Crystal record: SiGe3S4 (Cm)

This crystal was modelled from SiS (Cmc21) by replacing 75% of the Si by Ge in an ordered pattern.

The DFT code relaxed the cell in r2SCAN+D3(BJ), with the DFT code's soft PAW datasets, plane waves to 500 eV, Gaussian smearing of 0.1 eV. That geometry also served for the hybrid HISS. A copy was also relaxed with the hybrid HSE06+D3(BJ) and rVV10.

Computing times, on virtual CPUs of a shared AMD EPYC server
Method | k-points | One run
r2SCAN+D3(BJ) | 8×8×6 | 3.2 min on 1 CPU
rVV10 | 8×8×6 | 85 s on 1 CPU
r2SCAN+D3(BJ)-ATM | 8×8×6 | 1.9 min on 1 CPU
HISS | 8×8×6 | 2.2 min on 8 CPUs
HSE06+D3(BJ) | 8×8×6 | 2 min on 8 CPUs
One run is the wall time to compute the 8-atom cell from scratch, at fixed geometry with those k-points, plus any analysis of its bands, orbitals and charges, which differs between methods.

The formation energy's elemental references include the S8 molecule. HSE06+D3(BJ): In tests on layered crystals, this functional made a layer's own lattice about 1% too small, and put the layers about 3% too close. HISS is a doubly range-separated hybrid on PBE, with exact exchange only at middle range. The density of states is a broadened average over interpolated bands, and can be 20% or more from the value at the Fermi level itself.

The crystal is monoclinic (Cm). Its primitive cell in extended XYZ format, in Å:
8
Lattice="3.3973 -4.084 -0.0001 -3.3973 -4.084 0 -1.6986 0 -6.7687" pbc="T T T"
Ge 0 -6.158 -0.657
Ge 0 -1.947 -0.657
Ge -1.697 -4.053 -6.145
Si 1.697 -4.053 -6.028
S -3.433 -4.053 -4.692
S 0.036 -4.053 -4.69
S -1.699 -6.092 -2.104
S -1.699 -2.013 -2.103

Method | Band gap (eV) | Formation energy (eV/atom) | Volume per atom (Å³) | Density of states within 0.4 eV of E_F (states/eV per atom)
r2SCAN+D3(BJ) | 0.20 | −0.387 | 23.48 | n/a
HSE06+D3(BJ) | 0.60 | −0.400 | 22.63 | n/a
rVV10 | 0.00 | −0.359 | 24.13 | 0.08
HISS | 0.92 | n/a | n/a | n/a